Relaxed structures: Sc2Rh5P2

One point defect at a time was put into Sc2Rh5P2: P vacancy; Sc interstitial; B interstitial. The perfect cell has 36 atoms. Its lattice was held, and the atoms relaxed.

Sc2Rh5P2 (P4/mmm), relaxed in r2SCAN:
{"group": "P4/mmm", "cell": {"a": 3.993, "c": 8.394}, "sites": [["P", "2h", 0.5, 0.5, 0.3654], ["Rh", "1c", 0.5, 0.5, 0], ["Rh", "4i", 0, 0.5, 0.2395], ["Sc", "1a", 0, 0, 0], ["Sc", "1b", 0, 0, 0.5]]}

Sc2Rh5P2 (P4/mmm), relaxed in PBEsol:
{"group": "P4/mmm", "cell": {"a": 3.969, "c": 8.352}, "sites": [["P", "2h", 0.5, 0.5, 0.3658], ["Rh", "1c", 0.5, 0.5, 0], ["Rh", "4i", 0, 0.5, 0.2381], ["Sc", "1a", 0, 0, 0], ["Sc", "1b", 0, 0, 0.5]]}

A neutral P vacancy in Sc2Rh5P2 (P4/mmm), 36-atom cell, relaxed in r2SCAN:
{"group": "I4mm", "cell": {"a": 7.986, "c": 16.788}, "sites": [["P", "2a", 0, 0, 0.0687], ["P", "2a", 0, 0, 0.5568], ["P", "2a", 0, 0, 0.9359], ["P", "4b", 0, 0.5, 0.0674], ["P", "4b", 0, 0.5, 0.431], ["Rh", "2a", 0, 0, 0.2531], ["Rh", "2a", 0, 0, 0.7495], ["Rh", "4b", 0, 0.5, 0.2531], ["Rh", "8d", 0, 0.2404, 0.372], ["Rh", "8d", 0, 0.2467, 0.6293], ["Rh", "8d", 0, 0.2484, 0.8704], ["Rh", "8d", 0, 0.2513, 0.1314], ["Sc", "8c", 0.2409, 0.2409, 0.4965], ["Sc", "8c", 0.2495, 0.2495, 0.2504]]}

A neutral P vacancy in Sc2Rh5P2 (P4/mmm), 36-atom cell, relaxed in PBEsol:
{"group": "I4mm", "cell": {"a": 7.937, "c": 16.703}, "sites": [["P", "2a", 0, 0, 0.0687], ["P", "2a", 0, 0, 0.5547], ["P", "2a", 0, 0, 0.936], ["P", "4b", 0, 0.5, 0.0672], ["P", "4b", 0, 0.5, 0.4309], ["Rh", "2a", 0, 0, 0.2528], ["Rh", "2a", 0, 0, 0.7494], ["Rh", "4b", 0, 0.5, 0.253], ["Rh", "8d", 0, 0.2399, 0.3717], ["Rh", "8d", 0, 0.2462, 0.6297], ["Rh", "8d", 0, 0.2483, 0.8697], ["Rh", "8d", 0, 0.2513, 0.132], ["Sc", "8c", 0.2423, 0.2423, 0.4973], ["Sc", "8c", 0.2496, 0.2496, 0.2505]]}

A neutral Sc interstitial in Sc2Rh5P2 (P4/mmm), 36-atom cell, relaxed in r2SCAN:
{"group": "Immm", "cell": {"a": 7.986, "b": 7.986, "c": 16.788}, "sites": [["P", "16o", 0.2427, 0.2576, 0.0695], ["Rh", "8k", 0.25, 0.25, 0.25], ["Rh", "8l", 0, 0.2544, 0.1342], ["Rh", "8l", 0, 0.2594, 0.3743], ["Rh", "8m", 0.2321, 0, 0.1362], ["Rh", "8m", 0.248, 0, 0.3672], ["Sc", "2a", 0, 0, 0], ["Sc", "2c", 0, 0, 0.5], ["Sc", "2d", 0, 0.5, 0], ["Sc", "4e", 0.1391, 0.5, 0.5], ["Sc", "4i", 0, 0, 0.2545], ["Sc", "4j", 0, 0.5, 0.2525]]}

A neutral Sc interstitial in Sc2Rh5P2 (P4/mmm), 36-atom cell, relaxed in PBEsol:
{"group": "Immm", "cell": {"a": 7.937, "b": 7.937, "c": 16.703}, "sites": [["P", "16o", 0.2427, 0.2573, 0.0691], ["Rh", "8k", 0.25, 0.25, 0.25], ["Rh", "8l", 0, 0.2542, 0.1348], ["Rh", "8l", 0, 0.2594, 0.3737], ["Rh", "8m", 0.2324, 0, 0.1368], ["Rh", "8m", 0.248, 0, 0.3667], ["Sc", "2a", 0, 0, 0], ["Sc", "2c", 0, 0, 0.5], ["Sc", "2d", 0, 0.5, 0], ["Sc", "4e", 0.1389, 0.5, 0.5], ["Sc", "4i", 0, 0, 0.2546], ["Sc", "4j", 0, 0.5, 0.2524]]}

A neutral B interstitial in Sc2Rh5P2 (P4/mmm), 36-atom cell, relaxed in r2SCAN:
{"group": "I4mm", "cell": {"a": 7.986, "c": 16.788}, "sites": [["B", "2a", 0, 0, 0.3863], ["P", "8c", 0.2447, 0.2447, 0.8219], ["P", "8c", 0.2495, 0.2495, 0.1901], ["Rh", "8c", 0.2497, 0.2497, 0.0078], ["Rh", "8d", 0, 0.2505, 0.3862], ["Rh", "8d", 0, 0.2511, 0.8882], ["Rh", "8d", 0, 0.2512, 0.1257], ["Rh", "8d", 0, 0.2525, 0.628], ["Sc", "2a", 0, 0, 0.0073], ["Sc", "2a", 0, 0, 0.2386], ["Sc", "2a", 0, 0, 0.5237], ["Sc", "2a", 0, 0, 0.7568], ["Sc", "4b", 0, 0.5, 0.0082], ["Sc", "4b", 0, 0.5, 0.255]]}

A neutral B interstitial in Sc2Rh5P2 (P4/mmm), 36-atom cell, relaxed in PBEsol:
{"group": "I4mm", "cell": {"a": 7.937, "c": 16.703}, "sites": [["B", "2a", 0, 0, 0.3856], ["P", "8c", 0.2449, 0.2449, 0.8218], ["P", "8c", 0.2493, 0.2493, 0.1902], ["Rh", "8c", 0.2499, 0.2499, 0.0078], ["Rh", "8d", 0, 0.2509, 0.8889], ["Rh", "8d", 0, 0.2511, 0.1249], ["Rh", "8d", 0, 0.2517, 0.3871], ["Rh", "8d", 0, 0.2523, 0.6273], ["Sc", "2a", 0, 0, 0.0073], ["Sc", "2a", 0, 0, 0.2393], ["Sc", "2a", 0, 0, 0.5225], ["Sc", "2a", 0, 0, 0.757], ["Sc", "4b", 0, 0.5, 0.0084], ["Sc", "4b", 0, 0.5, 0.255]]}
